Computed properties of GaTeH (P-1)

GaTeH was built from InTeH (P-1) by replacing In by Ga.

Method
Our DFT code relaxed the cell in rVV10, with our DFT code's soft PAW datasets, plane waves to 420 eV, Gaussian smearing of 0.02 eV. That geometry also served for the hybrid HSE06 (VASP) and the hybrid HSEsol+SOC (our DFT code). A copy was also relaxed with r2SCAN+rVV10 (VASP).

Computing times, on virtual CPUs of a shared AMD EPYC server
Method | k-points | One run
rVV10 (our DFT code) | 6×6×2 | 31 s on 1 CPU
r2SCAN+rVV10 (VASP) | 6×6×2 | not given
MGGAC (VASP) | 6×6×2 | not given
HSE06 (VASP) | 4×4×1 | not given
HSEsol+SOC (our DFT code) | 4×4×1 | 3.1 min on 1 CPU
One run is the wall time to compute the 6-atom cell from scratch, at fixed geometry with those k-points, plus any analysis of its bands, orbitals and charges, which differs between methods.

The relaxed crystal lies within 0.1 Å of the higher symmetry C2/m. In a test of crystals so near a higher symmetry, about one in twenty had stopped over 1 meV per atom short of its minimum. HSEsol is HSE06's screened hybrid on PBEsol in place of PBE. The geometry comes from the rVV10 functional, which tends to make lattice constants too large, by up to about 3%.

Structure
{"space_group": "P-1 (No. 2)", "abc_angstrom": [4.181, 4.182, 10.089], "angles": [89.14, 89.96, 60.01], "sites": [["H", "2i", 0.0524, 0.8984, 0.0081], ["Ga", "2i", 0.9979, 0.0045, 0.3779], ["Te", "2i", 0.3283, 0.3441, 0.2528]]}

Properties
Property | Method and value
Band gap (eV) | rVV10 gives 0.81, HSE06 gives 1.62, HSEsol+SOC gives 1.40, r2SCAN+rVV10 gives 1.41
Formation energy (eV/atom) | rVV10 gives −0.202, r2SCAN+rVV10 gives −0.253
Volume per atom (Å³) | rVV10 gives 25.46, r2SCAN+rVV10 gives 25.39
Bulk modulus (GPa) | rVV10 gives 13
Harmonic-mean electron mass (m_e) | rVV10 gives 0.286
Harmonic-mean hole mass (m_e) | rVV10 gives 1.75, r2SCAN+rVV10 gives 1.63
Shear modulus (GPa) | rVV10 gives 10

In rVV10 the gap is indirect; the valence edge is mainly Te p; the conduction edge is mainly Te p and Ga s.

Stability
At 0 K, rVV10 finds no imaginary vibration at the zone centre, though r2SCAN+rVV10 finds it unstable, with imaginary vibration at the zone centre (down to 76i cm⁻¹).